Trigonal HfZr4C2P3 from first principles

This crystal was built from HfZr4C2N3 (R-3m; itself made from ZrN by substitution) by replacing N by P.

We optimised the atoms and lattice with plane-wave PBE in VASP, keeping the symmetry. For comparison we relaxed it with the machine-learned potential SevenNet-0.

Computing times, on virtual CPUs of a shared server
Method | k-points | One run
PBE (VASP) | 9×9×9 | 4.2 min on 2 CPUs
TPSS (VASP) | 9×9×9 | 7 min on 8 CPUs
SevenNet-0 | n/a | under 1 s on 1 CPU
One run is the wall time to compute the 10-atom cell from scratch, at fixed geometry with those k-points, plus any analysis of its bands, orbitals and charges, which differs between methods.

The density of states is a broadened average over interpolated bands, and can be 20% or more from the value at the Fermi level itself. The formation energy's elemental references include diamond-cubic C and orthorhombic P.

data_HfZr4C2P3
_symmetry_space_group_name_H-M 'R-3m'
_symmetry_Int_Tables_number 166
_cell_length_a 3.522
_cell_length_b 3.522
_cell_length_c 45.084
_cell_angle_alpha 90
_cell_angle_beta 90
_cell_angle_gamma 120
loop_
_atom_site_label
_atom_site_fract_x
_atom_site_fract_y
_atom_site_fract_z
C1 0 0 0.101
P1 0 0 0.2983
P2 0 0 0.5
Zr1 0 0 0.4063
Zr2 0 0 0.2046
Hf1 0 0 0

At 0 K, SevenNet-0 finds no imaginary vibration in a supercell of 40 atoms.

Property | PBE | SevenNet-0
Formation energy (eV/atom) | −1.142 | −1.168
Volume per atom (Å³) | 16.15 | 16.21
Bulk modulus (GPa) | n/a | 150
Density of states at E_F (states/eV per atom) | 0.35 | n/a

It has no band gap in PBE.